Relaxed structures: GeTe

One point defect at a time was put into GeTe: Ge vacancy; Te vacancy. The perfect cell has 32 atoms. Its lattice was held, and the atoms relaxed.

A neutral Ge vacancy in GeTe (R3m), 32-atom cell, relaxed in PBE (GPAW):
{"group": "R3m", "cell": {"a": 16.873, "c": 10.866}, "sites": [["Ge", "9b", 0.0829, 0.1659, 0.6631], ["Ge", "9b", 0.1641, 0.0821, 0.3239], ["Ge", "9b", 0.1689, 0.3379, 0.3396], ["Ge", "18c", 0.0863, 0.416, 0.6586], ["Te", "3a", 0, 0, 0.5241], ["Te", "9b", 0.0841, 0.1683, 0.1928], ["Te", "9b", 0.1667, 0.3333, 0.8584], ["Te", "9b", 0.1701, 0.085, 0.8569], ["Te", "18c", 0.0858, 0.4181, 0.1936]]}
